V5Sn2 (C2/m)

This crystal was built from Nb5Sn2 (C2/m) by replacing Nb by V.

Method
r2SCAN: meta-GGA DFT (VASP), gave the structure
PBEsol: plane-wave DFT (GPAW), relaxed for itself
MACE-MPA-0: machine-learned potential, relaxed for itself
BEEF-vdW: plane-wave DFT (VASP), at the r2SCAN geometry

Computing times, on virtual CPUs of a shared Intel Xeon server
Method | k-points | One run
r2SCAN (VASP) | 11×11×5 | not given
PBEsol (GPAW) | 11×11×5 | 3.2 min on 8 CPUs
BEEF-vdW (VASP) | 11×11×5 | not given
MACE-MPA-0 | n/a | under 1 s on 1 CPU
One run is the wall time to compute the 7-atom cell from scratch, at fixed geometry with those k-points, plus any analysis of its bands, orbitals and charges, which differs between methods.

BEEF-vdW is a GGA with nonlocal correlation for dispersion forces, fitted with surface chemistry in mind. The density of states is a broadened average over interpolated bands, and can be 20% or more from the value at the Fermi level itself.

Properties
Property | Method and value
Formation energy (eV/atom) | r2SCAN gives −0.077, PBEsol gives −0.100, MACE-MPA-0 gives −0.037
Volume per atom (Å³) | r2SCAN gives 15.36, PBEsol gives 15.07, MACE-MPA-0 gives 15.65
Bulk modulus (GPa) | MACE-MPA-0 gives 140
Density of states at E_F (states/eV per atom) | r2SCAN gives 0.73, PBEsol gives 0.84, BEEF-vdW gives 0.85

It has no band gap in r2SCAN, and the states at the Fermi level are mainly V d.

Stability
At 0 K, MACE-MPA-0 finds no imaginary vibration in a supercell of 56 atoms.

Structure
The crystal is monoclinic (C2/m). Its primitive cell in POSCAR format:
V5Sn2
1.0
4.7264 -1.6365 -0.0895
4.7264 1.6365 -0.0895
-0.7141 0 6.9645
V Sn
5 2
Direct
0 0 0
0.158 0.158 0.4224
0.842 0.842 0.5776
0.3047 0.3047 0.8649
0.6953 0.6953 0.1351
0.4205 0.4205 0.2798
0.5795 0.5795 0.7202